Relaxed structures: WMoN2

The amount of S in WMoN2 was varied, by putting it in place of one N atom (site 1 of 8) in cells of 48 and 16 atoms. In each cell the atoms and the lattice relaxed.

WMoN2 (P3m1), relaxed in WC (Quantum ESPRESSO):
{"group": "P3m1", "cell": {"a": 2.841, "c": 22.857}, "sites": [["Mo", "1a", 0, 0, 0.1231], ["Mo", "1a", 0, 0, 0.7522], ["Mo", "1a", 0, 0, 0.8755], ["Mo", "1a", 0, 0, 0.9994], ["N", "1b", "1/3", "2/3", 0.0633], ["N", "1b", "1/3", "2/3", 0.1847], ["N", "1b", "1/3", "2/3", 0.5662], ["N", "1b", "1/3", "2/3", 0.6858], ["N", "1c", "2/3", "1/3", 0.3145], ["N", "1c", "2/3", "1/3", 0.435], ["N", "1c", "2/3", "1/3", 0.8151], ["N", "1c", "2/3", "1/3", 0.9354], ["W", "1a", 0, 0, 0.2479], ["W", "1a", 0, 0, 0.3745], ["W", "1a", 0, 0, 0.5006], ["W", "1a", 0, 0, 0.6268]]}

S substituting for N (site 1 of 8) in WMoN2 (P3m1), 4.17% S, relaxed in r2SCAN (VASP):
{"group": "P31m", "cell": {"a": 4.962, "c": 23.159}, "sites": [["Mo", "3c", 0, 0.6448, 0.1191], ["Mo", "3c", 0, 0.6666, 0.8739], ["Mo", "3c", 0, 0.667, 0.7519], ["Mo", "3c", 0, 0.6687, 0.9969], ["N", "1a", 0, 0, 0.06], ["N", "1a", 0, 0, 0.568], ["N", "1a", 0, 0, 0.6853], ["N", "2b", "1/3", "2/3", 0.0583], ["N", "2b", "1/3", "2/3", 0.1841], ["N", "2b", "1/3", "2/3", 0.5679], ["N", "2b", "1/3", "2/3", 0.6853], ["N", "3c", 0, 0.3318, 0.3189], ["N", "3c", 0, 0.3331, 0.8142], ["N", "3c", 0, 0.3334, 0.4369], ["N", "3c", 0, 0.3335, 0.9324], ["S", "1a", 0, 0, 0.1858], ["W", "3c", 0, 0.6484, 0.2516], ["W", "3c", 0, 0.6663, 0.3775], ["W", "3c", 0, 0.6667, 0.6274], ["W", "3c", 0, 0.6669, 0.5025]]}

S substituting for N (site 1 of 8) in WMoN2 (P3m1), 4.17% S, relaxed in PBEsol (VASP):
{"group": "P31m", "cell": {"a": 4.94, "c": 22.946}, "sites": [["Mo", "3c", 0, 0.6444, 0.119], ["Mo", "3c", 0, 0.6665, 0.8739], ["Mo", "3c", 0, 0.6669, 0.7518], ["Mo", "3c", 0, 0.6685, 0.9969], ["N", "1a", 0, 0, 0.0593], ["N", "1a", 0, 0, 0.5673], ["N", "1a", 0, 0, 0.686], ["N", "2b", "1/3", "2/3", 0.0579], ["N", "2b", "1/3", "2/3", 0.1846], ["N", "2b", "1/3", "2/3", 0.5673], ["N", "2b", "1/3", "2/3", 0.686], ["N", "3c", 0, 0.3308, 0.3182], ["N", "3c", 0, 0.3331, 0.8138], ["N", "3c", 0, 0.3334, 0.9327], ["N", "3c", 0, 0.3334, 0.4377], ["S", "1a", 0, 0, 0.1852], ["W", "3c", 0, 0.6505, 0.2519], ["W", "3c", 0, 0.6664, 0.3776], ["W", "3c", 0, 0.6666, 0.6275], ["W", "3c", 0, 0.6668, 0.5026]]}

S substituting for N (site 1 of 8) in WMoN2 (P3m1), 12.5% S, relaxed in r2SCAN (VASP):
16
Lattice="2.4885 1.4367 0 -2.4885 1.4367 0 0 0 23.7404" pbc="T T T"
N -0.829 1.437 1.161
Mo 0 0 2.537
S -0.829 1.437 4.423
W 0 0 6.271
N 0.829 1.437 7.779
W 0 0 9.152
N 0.829 1.437 10.521
W 0 0 12.043
N -0.829 1.437 13.553
W 0 0 14.931
N -0.829 1.437 16.263
Mo 0 0 17.814
N 0.829 1.437 19.247
Mo 0 0 20.634
N 0.829 1.437 21.987
Mo 0 0 23.477

S substituting for N (site 1 of 8) in WMoN2 (P3m1), 12.5% S, relaxed in PBEsol (VASP):
16
Lattice="2.4754 1.4291 0 -2.4754 1.4291 0 0 0 23.5482" pbc="T T T"
N -0.825 1.429 1.141
Mo 0 0 2.509
S -0.825 1.429 4.382
W 0 0 6.231
N 0.825 1.429 7.705
W 0 0 9.084
N 0.825 1.429 10.454
W 0 0 11.95
N -0.825 1.429 13.433
W 0 0 14.815
N -0.825 1.429 16.152
Mo 0 0 17.666
N 0.825 1.429 19.081
Mo 0 0 20.463
N 0.825 1.429 21.814
Mo 0 0 23.28

S substituting for N (site 1 of 8) in WMoN2 (P3m1), 12.5% S, relaxed in WC (Quantum ESPRESSO):
16
Lattice="2.4807 1.4322 0 -2.4807 1.4322 0 0 0 23.6005" pbc="T T T"
N -0.827 1.432 1.144
Mo 0 0 2.517
S -0.827 1.432 4.396
W 0 0 6.247
N 0.827 1.432 7.727
W 0 0 9.105
N 0.827 1.432 10.476
W 0 0 11.977
N -0.827 1.432 13.463
W 0 0 14.846
N -0.827 1.432 16.181
Mo 0 0 17.703
N 0.827 1.432 19.122
Mo 0 0 20.507
N 0.827 1.432 21.862
Mo 0 0 23.332
